Relaxed structures: Ni2SiGe

Films of Ni2SiGe with (010) faces were cut to different thicknesses. Each has the bulk's composition, and bare surfaces. Indices refer to the conventional cell of the ordered crystal (Pmc21). The in-plane lattice was held at the bulk's, and all atoms relaxed.

Ni2SiGe (Pmc21), relaxed in PBE (Quantum ESPRESSO):
{"group": "Pmc2_1", "cell": {"a": 3.404, "b": 5.754, "c": 5.299}, "sites": [["Ge", "2b", 0.5, 0.1663, 0.8177], ["Ni", "2a", 0, 0.065, 0.5037], ["Ni", "2b", 0.5, 0.4419, 0.4914], ["Si", "2a", 0, 0.3361, 0.1872]]}

The (010) surface of Ni2SiGe (Pmc21), 5.8 Å film, relaxed in PBE (Quantum ESPRESSO):
8
Lattice="5.2982 0 0 0 3.4049 0 0 0 18.0068" pbc="T T F"
Ni 2.546 2.554 6.853
Ge 0.926 0.851 6.992
Si 4.38 2.554 8.128
Ni 2.745 0.851 8.687
Ni 0.095 0.851 9.32
Si 1.731 2.554 9.878
Ge 3.575 0.851 11.015
Ni 5.195 2.554 11.154

The (010) surface of Ni2SiGe (Pmc21), 11.5 Å film, relaxed in PBE (Quantum ESPRESSO):
16
Lattice="5.2982 0 0 0 3.4049 0 0 0 23.7605" pbc="T T F"
Ni 2.514 2.554 6.837
Ge 0.878 0.851 6.984
Si 4.352 2.554 8.097
Ni 2.693 0.851 8.684
Ni 0.091 0.851 9.34
Si 1.688 2.554 9.935
Ge 3.658 0.851 10.914
Ni 0.021 2.554 11.521
Ni 2.67 2.554 12.239
Ge 1.009 0.851 12.847
Si 4.337 2.554 13.825
Ni 2.74 0.851 14.421
Ni 0.044 0.851 15.076
Si 1.702 2.554 15.663
Ge 3.527 0.851 16.777
Ni 5.163 2.554 16.923

The (010) surface of Ni2SiGe (Pmc21), 17.3 Å film, relaxed in PBE (Quantum ESPRESSO):
24
Lattice="5.2982 0 0 0 3.4049 0 0 0 29.5142" pbc="T T F"
Ni 2.497 2.554 6.844
Ge 0.859 0.851 6.985
Si 4.337 2.554 8.102
Ni 2.678 0.851 8.686
Ni 0.074 0.851 9.344
Si 1.673 2.554 9.936
Ge 3.641 0.851 10.92
Ni 0.008 2.554 11.519
Ni 2.658 2.554 12.253
Ge 0.999 0.851 12.841
Si 4.337 2.554 13.813
Ni 2.728 0.851 14.42
Ni 0.079 0.851 15.094
Si 1.688 2.554 15.701
Ge 3.648 0.851 16.673
Ni 0.009 2.554 17.261
Ni 2.657 2.554 17.995
Ge 0.992 0.851 18.595
Si 4.322 2.554 19.579
Ni 2.723 0.851 20.171
Ni 0.029 0.851 20.828
Si 1.688 2.554 21.413
Ge 3.508 0.851 22.529
Ni 5.146 2.554 22.67
